Relaxed structures: FeZrF6

The amount of O in FeZrF6 was varied, by putting it in place of one F atom in cells of 32 and 8 atoms. In each cell the atoms and the lattice relaxed.

FeZrF6 (Fm-3m), spin-polarized, relaxed in LDA (Quantum ESPRESSO):
{"group": "Fm-3m", "cell": {"a": 7.978}, "sites": [["F", "24e", 0, 0, 0.2497], ["Fe", "4a", 0, 0, 0], ["Zr", "4b", 0, 0, 0.5]]}

O substituting for F in FeZrF6 (Fm-3m), 4.17% O, spin-polarized, relaxed in r2SCAN (our DFT code):
{"group": "P4mm", "cell": {"a": 8.113, "c": 8.032}, "sites": [["F", "1a", 0, 0, 0.2472], ["F", "1a", 0, 0, 0.7518], ["F", "1b", 0.5, 0.5, 0.2434], ["F", "2c", 0, 0.5, 0.2492], ["F", "2c", 0, 0.5, 0.7509], ["F", "4e", 0, 0.2467, 0.5002], ["F", "4e", 0, 0.2515, 0.9988], ["F", "4f", 0.2454, 0.5, 0.4951], ["F", "4f", 0.2473, 0.5, 0.0054], ["Fe", "1a", 0, 0, 0.9994], ["Fe", "1b", 0.5, 0.5, 0.9885], ["Fe", "2c", 0, 0.5, 0.4996], ["O", "1b", 0.5, 0.5, 0.753], ["Zr", "1a", 0, 0, 0.4996], ["Zr", "1b", 0.5, 0.5, 0.5179], ["Zr", "2c", 0, 0.5, 0.0005]]}

O substituting for F in FeZrF6 (Fm-3m), 4.17% O, spin-polarized, relaxed in PBEsol (our DFT code):
{"group": "P4mm", "cell": {"a": 8.09, "c": 8.007}, "sites": [["F", "1a", 0, 0, 0.2478], ["F", "1a", 0, 0, 0.7513], ["F", "1b", 0.5, 0.5, 0.2444], ["F", "2c", 0, 0.5, 0.2502], ["F", "2c", 0, 0.5, 0.7505], ["F", "4e", 0, 0.2473, 0.5001], ["F", "4e", 0, 0.2506, 0.9989], ["F", "4f", 0.2457, 0.5, 0.496], ["F", "4f", 0.2466, 0.5, 0.0058], ["Fe", "1a", 0, 0, 0.9996], ["Fe", "1b", 0.5, 0.5, 0.9844], ["Fe", "2c", 0, 0.5, 0.5], ["O", "1b", 0.5, 0.5, 0.7524], ["Zr", "1a", 0, 0, 0.4996], ["Zr", "1b", 0.5, 0.5, 0.5146], ["Zr", "2c", 0, 0.5, 0.0007]]}

O substituting for F in FeZrF6 (Fm-3m), 4.17% O, spin-polarized, relaxed in HSE06 (our DFT code):
{"group": "P4mm", "cell": {"a": 8.138, "c": 8.056}, "sites": [["F", "1a", 0, 0, 0.2493], ["F", "1a", 0, 0, 0.751], ["F", "1b", 0.5, 0.5, 0.2398], ["F", "2c", 0, 0.5, 0.2459], ["F", "2c", 0, 0.5, 0.7549], ["F", "4e", 0, 0.2448, 0.5006], ["F", "4e", 0, 0.2555, 0.9995], ["F", "4f", 0.2507, 0.5, 0.496], ["F", "4f", 0.2516, 0.5, 0.0035], ["Fe", "1a", 0, 0, 0.0002], ["Fe", "1b", 0.5, 0.5, 0.9839], ["Fe", "2c", 0, 0.5, 0.5], ["O", "1b", 0.5, 0.5, 0.7577], ["Zr", "1a", 0, 0, 0.5002], ["Zr", "1b", 0.5, 0.5, 0.5161], ["Zr", "2c", 0, 0.5, 0.0008]]}

O substituting for F in FeZrF6 (Fm-3m), 16.7% O, spin-polarized, relaxed in r2SCAN (our DFT code):
8
Lattice="-2.7704 1.6952 4.5917 0.0829 -3.2468 4.5917 2.8533 1.6473 4.6594" pbc="T T T"
F 0.079 -1.625 5.743
F -1.367 0.881 5.743
F 1.515 0.875 5.752
Zr 0.009 0.005 6.982
O -1.337 -0.772 8.081
F 1.526 -0.789 8.105
F 0.079 1.716 8.105
Fe -2.612 -1.508 9.122

O substituting for F in FeZrF6 (Fm-3m), 16.7% O, spin-polarized, relaxed in PBEsol (our DFT code):
8
Lattice="-2.7665 1.6974 4.5885 0.0868 -3.2446 4.5885 2.8533 1.6473 4.6594" pbc="T T T"
F 0.079 -1.617 5.75
F -1.361 0.876 5.75
F 1.514 0.874 5.753
Zr 0.028 0.016 6.966
O -1.334 -0.77 8.078
F 1.518 -0.786 8.1
F 0.079 1.707 8.1
Fe -2.595 -1.498 9.107

O substituting for F in FeZrF6 (Fm-3m), 16.7% O, spin-polarized, relaxed in LDA (Quantum ESPRESSO):
8
Lattice="-2.742 1.6686 4.5381 0.0741 -3.2089 4.5381 2.816 1.6258 4.5985" pbc="T T T"
F 0.065 -1.611 5.679
F -1.363 0.862 5.679
F 1.491 0.861 5.68
Zr 0.02 0.012 6.881
O -1.334 -0.77 7.987
F 1.492 -0.787 8.011
F 0.065 1.686 8.011
Fe -2.586 -1.493 9.009

O substituting for F in FeZrF6 (Fm-3m), 16.7% O, spin-polarized, relaxed in HSE06 (our DFT code):
8
Lattice="-2.7656 1.699 4.5885 0.0886 -3.2446 4.5885 2.8542 1.6479 4.6609" pbc="T T T"
F 0.088 -1.618 5.74
F -1.358 0.885 5.74
F 1.519 0.877 5.751
Zr 0.005 0.003 6.987
O -1.327 -0.766 8.074
F 1.533 -0.784 8.1
F 0.088 1.719 8.1
Fe -2.604 -1.504 9.118
